TaNS (R-3m)

The starting structure is a calculated one from the Alexandria database (agm005626662).

r2SCAN+D3(BJ): meta-GGA DFT (VASP), gave the structure
HSE06+D3(BJ): hybrid DFT (VASP), at the r2SCAN+D3(BJ) geometry
rev-vdW-DF2: plane-wave DFT (Quantum ESPRESSO), relaxed for itself

Computing times, on virtual CPUs of a shared Intel Xeon server
Method | k-points | One run
r2SCAN+D3(BJ) (VASP) | 12×12×12 | not given
rev-vdW-DF2 (Quantum ESPRESSO) | 12×12×12 | 2.3 min on 8 CPUs
revTPSS (VASP) | 12×12×12 | not given
PBEsol0 (VASP) | 5×5×5 | not given
HSE06+D3(BJ) (VASP) | 7×7×7 | not given
One run is the wall time to compute the 6-atom cell from scratch, at fixed geometry with those k-points, plus any analysis of its bands, orbitals and charges, which differs between methods. Semilocal runs correct the energies, forces and stresses of PBEsol0 (VASP) for a coarse k-mesh, and a single run's time leaves them out.

The formation energy's elemental references include the S8 molecule.

The crystal is trigonal (R-3m). Its primitive cell in POSCAR format:
TaNS
1.0
3.4349 0 0
-1.7174 -2.9747 0
0 1.9831 -9.0512
N S Ta
2 2 2
Direct
0.8618 0.7237 0.5855
0.1382 0.2763 0.4145
0.6097 0.2194 0.8291
0.3903 0.7806 0.1709
0.7825 0.5651 0.3476
0.2175 0.4349 0.6524

Ta has 4 N at 2.07 to 2.15 and 3 S at 2.55 Å.

Property | Method and value
Band gap (eV) | r2SCAN+D3(BJ) gives 1.05, HSE06+D3(BJ) gives 1.51, rev-vdW-DF2 gives 0.70
Formation energy (eV/atom) | r2SCAN+D3(BJ) gives −1.294, rev-vdW-DF2 gives −1.197
Volume per atom (Å³) | r2SCAN+D3(BJ) gives 15.41, rev-vdW-DF2 gives 15.51
Harmonic-mean electron mass (m_e) | r2SCAN+D3(BJ) gives 0.502, rev-vdW-DF2 gives 0.451
Harmonic-mean hole mass (m_e) | r2SCAN+D3(BJ) gives 3.67, rev-vdW-DF2 gives 2.17

In r2SCAN+D3(BJ) the valence edge is mainly S p; the conduction edge is mainly Ta d. The hybrid PBEsol0 in the program VASP disagrees on the band gap, giving 2.14 eV.

At 0 K, r2SCAN+D3(BJ) finds no imaginary vibration at the zone centre.